Relaxed structures: NbC

In NbC, every Nb atom was replaced by Ti or Ta. Each began in the structure of NbC, and the atoms and the lattice relaxed within its symmetry.

NbC (Fm-3m), relaxed in rSCAN (GPAW):
{"group": "Fm-3m", "cell": {"a": 4.468}, "sites": [["C", "4b", 0, 0, 0.5], ["Nb", "4a", 0, 0, 0]]}

TaC (Fm-3m), relaxed in rSCAN (GPAW):
{"group": "Fm-3m", "cell": {"a": 4.459}, "sites": [["C", "4b", 0, 0, 0.5], ["Ta", "4a", 0, 0, 0]]}
